Relaxed structures: Zn5SSe3Te

In Zn5SSe3Te, one S atom in 4 was replaced by Cl, As or Br. All runs used one cell of 40 atoms, in which the atoms and the lattice relaxed.

Zn5SSe3Te (R3m), relaxed in r2SCAN+D4:
{"group": "R3m", "cell": {"a": 4.018, "c": 49.198}, "sites": [["S", "3a", 0, 0, 0.1471], ["Se", "3a", 0, 0, 0.3514], ["Se", "3a", 0, 0, 0.7506], ["Se", "3a", 0, 0, 0.9521], ["Te", "3a", 0, 0, 0.5491], ["Zn", "3a", 0, 0, 0.0018], ["Zn", "3a", 0, 0, 0.1941], ["Zn", "3a", 0, 0, 0.4011], ["Zn", "3a", 0, 0, 0.6024], ["Zn", "3a", 0, 0, 0.8004]]}

Cl substituting for S in Zn5SSe3Te (R3m), 1 in 4, relaxed in r2SCAN:
{"group": "R3m", "cell": {"a": 8.146, "c": 49.41}, "sites": [["Cl", "3a", 0, 0, 0.3523], ["S", "9b", 0.0012, 0.5006, 0.3527], ["Se", "3a", 0, 0, 0.1492], ["Se", "3a", 0, 0, 0.5479], ["Se", "3a", 0, 0, 0.7496], ["Se", "9b", 0.1667, 0.3334, 0.4822], ["Se", "9b", 0.1667, 0.3335, 0.8814], ["Se", "9b", 0.1668, 0.3337, 0.0832], ["Te", "3a", 0, 0, 0.9507], ["Te", "9b", 0.1686, 0.3373, 0.2843], ["Zn", "3a", 0, 0, 0.0997], ["Zn", "3a", 0, 0, 0.3024], ["Zn", "3a", 0, 0, 0.498], ["Zn", "3a", 0, 0, 0.7], ["Zn", "3a", 0, 0, 0.8968], ["Zn", "9b", 0.0004, 0.5002, 0.4982], ["Zn", "9b", 0.034, 0.517, 0.7009], ["Zn", "9b", 0.1668, 0.3336, 0.2303], ["Zn", "9b", 0.1676, 0.3351, 0.4325], ["Zn", "9b", 0.1681, 0.3363, 0.6389]]}

Cl substituting for S in Zn5SSe3Te (R3m), 1 in 4, relaxed in PBEsol:
{"group": "R3m", "cell": {"a": 8.09, "c": 49.104}, "sites": [["Cl", "3a", 0, 0, 0.3524], ["S", "9b", 0.0016, 0.5008, 0.3527], ["Se", "3a", 0, 0, 0.1491], ["Se", "3a", 0, 0, 0.548], ["Se", "3a", 0, 0, 0.7496], ["Se", "9b", 0.1667, 0.3334, 0.4822], ["Se", "9b", 0.1668, 0.3336, 0.8814], ["Se", "9b", 0.1669, 0.3338, 0.0832], ["Te", "3a", 0, 0, 0.9505], ["Te", "9b", 0.1687, 0.3374, 0.2842], ["Zn", "3a", 0, 0, 0.0995], ["Zn", "3a", 0, 0, 0.3027], ["Zn", "3a", 0, 0, 0.4981], ["Zn", "3a", 0, 0, 0.6999], ["Zn", "3a", 0, 0, 0.8968], ["Zn", "9b", 0.0002, 0.5001, 0.4982], ["Zn", "9b", 0.0327, 0.5164, 0.7008], ["Zn", "9b", 0.1668, 0.3335, 0.2304], ["Zn", "9b", 0.1675, 0.3351, 0.4325], ["Zn", "9b", 0.1682, 0.3363, 0.6389]]}

Cl substituting for S in Zn5SSe3Te (R3m), 1 in 4, relaxed in r2SCAN+D4:
{"group": "R3m", "cell": {"a": 8.111, "c": 49.187}, "sites": [["Cl", "3a", 0, 0, 0.6474], ["S", "9b", 0.1673, 0.3346, 0.9806], ["Se", "3a", 0, 0, 0.2504], ["Se", "3a", 0, 0, 0.4521], ["Se", "3a", 0, 0, 0.8508], ["Se", "9b", 0.0001, 0.5001, 0.8512], ["Se", "9b", 0.0002, 0.5001, 0.4519], ["Se", "9b", 0.0003, 0.5002, 0.2501], ["Te", "3a", 0, 0, 0.0494], ["Te", "9b", 0.0036, 0.5018, 0.0491], ["Zn", "3a", 0, 0, 0.1031], ["Zn", "3a", 0, 0, 0.3002], ["Zn", "3a", 0, 0, 0.502], ["Zn", "3a", 0, 0, 0.6973], ["Zn", "3a", 0, 0, 0.9004], ["Zn", "9b", 0.0002, 0.5001, 0.103], ["Zn", "9b", 0.0019, 0.5009, 0.9009], ["Zn", "9b", 0.0027, 0.5014, 0.6944], ["Zn", "9b", 0.1669, 0.3337, 0.8352], ["Zn", "9b", 0.1838, 0.3676, 0.6325]]}

As substituting for S in Zn5SSe3Te (R3m), 1 in 4, spin-polarized, relaxed in r2SCAN:
{"group": "R3m", "cell": {"a": 8.046, "c": 49.854}, "sites": [["As", "3a", 0, 0, 0.6472], ["S", "9b", 0.1668, 0.3336, 0.9802], ["Se", "3a", 0, 0, 0.2507], ["Se", "3a", 0, 0, 0.4534], ["Se", "3a", 0, 0, 0.8503], ["Se", "9b", 0.001, 0.5005, 0.8517], ["Se", "9b", 0.1672, 0.3344, 0.7856], ["Se", "9b", 0.1686, 0.3372, 0.5833], ["Te", "3a", 0, 0, 0.0489], ["Te", "9b", 0.0029, 0.5015, 0.0502], ["Zn", "3a", 0, 0, 0.1025], ["Zn", "3a", 0, 0, 0.3001], ["Zn", "3a", 0, 0, 0.5029], ["Zn", "3a", 0, 0, 0.6938], ["Zn", "3a", 0, 0, 0.8997], ["Zn", "9b", 0.0022, 0.5011, 0.1034], ["Zn", "9b", 0.0028, 0.5014, 0.2999], ["Zn", "9b", 0.1672, 0.3344, 0.026], ["Zn", "9b", 0.1672, 0.3345, 0.2347], ["Zn", "9b", 0.1675, 0.3349, 0.8353]]}

As substituting for S in Zn5SSe3Te (R3m), 1 in 4, spin-polarized, relaxed in PBEsol:
{"group": "R3m", "cell": {"a": 7.993, "c": 49.565}, "sites": [["As", "3a", 0, 0, 0.3529], ["S", "9b", 0.0002, 0.5001, 0.3532], ["Se", "3a", 0, 0, 0.1497], ["Se", "3a", 0, 0, 0.5465], ["Se", "3a", 0, 0, 0.7493], ["Se", "9b", 0.0011, 0.5005, 0.5478], ["Se", "9b", 0.0041, 0.5021, 0.75], ["Se", "9b", 0.1672, 0.3344, 0.4816], ["Te", "3a", 0, 0, 0.951], ["Te", "9b", 0.1682, 0.3363, 0.283], ["Zn", "3a", 0, 0, 0.1005], ["Zn", "3a", 0, 0, 0.3061], ["Zn", "3a", 0, 0, 0.4971], ["Zn", "3a", 0, 0, 0.6999], ["Zn", "3a", 0, 0, 0.8977], ["Zn", "9b", 0.0012, 0.5006, 0.0986], ["Zn", "9b", 0.0013, 0.5006, 0.3074], ["Zn", "9b", 0.0018, 0.5009, 0.4982], ["Zn", "9b", 0.1674, 0.3349, 0.0334], ["Zn", "9b", 0.1679, 0.3358, 0.23]]}

As substituting for S in Zn5SSe3Te (R3m), 1 in 4, spin-polarized, relaxed in r2SCAN+D4:
{"group": "R3m", "cell": {"a": 8.013, "c": 49.663}, "sites": [["As", "3a", 0, 0, 0.6471], ["S", "9b", 0.1668, 0.3335, 0.9801], ["Se", "3a", 0, 0, 0.2507], ["Se", "3a", 0, 0, 0.4534], ["Se", "3a", 0, 0, 0.8503], ["Se", "9b", 0.001, 0.5005, 0.8517], ["Se", "9b", 0.1672, 0.3344, 0.7856], ["Se", "9b", 0.1686, 0.3373, 0.5833], ["Te", "3a", 0, 0, 0.049], ["Te", "9b", 0.0029, 0.5014, 0.0503], ["Zn", "3a", 0, 0, 0.1024], ["Zn", "3a", 0, 0, 0.3001], ["Zn", "3a", 0, 0, 0.5029], ["Zn", "3a", 0, 0, 0.6938], ["Zn", "3a", 0, 0, 0.8996], ["Zn", "9b", 0.0023, 0.5011, 0.1034], ["Zn", "9b", 0.0024, 0.5012, 0.2999], ["Zn", "9b", 0.1672, 0.3344, 0.2347], ["Zn", "9b", 0.1673, 0.3345, 0.026], ["Zn", "9b", 0.1675, 0.335, 0.8352]]}

Br substituting for S in Zn5SSe3Te (R3m), 1 in 4, relaxed in r2SCAN:
{"group": "R3m", "cell": {"a": 8.158, "c": 49.505}, "sites": [["Br", "3a", 0, 0, 0.6473], ["S", "9b", 0.1671, 0.3342, 0.9806], ["Se", "3a", 0, 0, 0.2505], ["Se", "3a", 0, 0, 0.4526], ["Se", "3a", 0, 0, 0.8504], ["Se", "9b", 0.0006, 0.5003, 0.8512], ["Se", "9b", 0.1668, 0.3335, 0.7853], ["Se", "9b", 0.1672, 0.3344, 0.583], ["Te", "3a", 0, 0, 0.0493], ["Te", "9b", 0.0066, 0.5033, 0.0495], ["Zn", "3a", 0, 0, 0.1031], ["Zn", "3a", 0, 0, 0.3003], ["Zn", "3a", 0, 0, 0.5023], ["Zn", "3a", 0, 0, 0.6998], ["Zn", "3a", 0, 0, 0.8997], ["Zn", "9b", 0.0012, 0.5006, 0.1034], ["Zn", "9b", 0.0026, 0.5013, 0.9008], ["Zn", "9b", 0.0033, 0.5016, 0.6944], ["Zn", "9b", 0.1672, 0.3343, 0.8351], ["Zn", "9b", 0.1884, 0.3767, 0.6317]]}

Br substituting for S in Zn5SSe3Te (R3m), 1 in 4, relaxed in PBEsol:
{"group": "R3m", "cell": {"a": 8.102, "c": 49.193}, "sites": [["Br", "3a", 0, 0, 0.6472], ["S", "9b", 0.1674, 0.3347, 0.9806], ["Se", "3a", 0, 0, 0.2505], ["Se", "3a", 0, 0, 0.4525], ["Se", "3a", 0, 0, 0.8505], ["Se", "9b", 0.0006, 0.5003, 0.8512], ["Se", "9b", 0.1667, 0.3334, 0.7852], ["Se", "9b", 0.1671, 0.3342, 0.583], ["Te", "3a", 0, 0, 0.0494], ["Te", "9b", 0.007, 0.5035, 0.0495], ["Zn", "3a", 0, 0, 0.1031], ["Zn", "3a", 0, 0, 0.3003], ["Zn", "3a", 0, 0, 0.5023], ["Zn", "3a", 0, 0, 0.6996], ["Zn", "3a", 0, 0, 0.8999], ["Zn", "9b", 0.0011, 0.5006, 0.1033], ["Zn", "9b", 0.0025, 0.5012, 0.9008], ["Zn", "9b", 0.0034, 0.5017, 0.6943], ["Zn", "9b", 0.1671, 0.3342, 0.8351], ["Zn", "9b", 0.1875, 0.375, 0.6318]]}

Br substituting for S in Zn5SSe3Te (R3m), 1 in 4, relaxed in r2SCAN+D4:
{"group": "R3m", "cell": {"a": 8.124, "c": 49.288}, "sites": [["Br", "3a", 0, 0, 0.6471], ["S", "9b", 0.1673, 0.3346, 0.9806], ["Se", "3a", 0, 0, 0.2506], ["Se", "3a", 0, 0, 0.4526], ["Se", "3a", 0, 0, 0.8504], ["Se", "9b", 0.0006, 0.5003, 0.8512], ["Se", "9b", 0.1668, 0.3335, 0.7853], ["Se", "9b", 0.1671, 0.3343, 0.583], ["Te", "3a", 0, 0, 0.0493], ["Te", "9b", 0.0065, 0.5033, 0.0495], ["Zn", "3a", 0, 0, 0.1031], ["Zn", "3a", 0, 0, 0.3004], ["Zn", "3a", 0, 0, 0.5023], ["Zn", "3a", 0, 0, 0.6996], ["Zn", "3a", 0, 0, 0.8998], ["Zn", "9b", 0.0011, 0.5006, 0.1033], ["Zn", "9b", 0.0025, 0.5013, 0.9009], ["Zn", "9b", 0.0031, 0.5016, 0.6943], ["Zn", "9b", 0.1672, 0.3343, 0.8351], ["Zn", "9b", 0.1881, 0.3763, 0.6318]]}
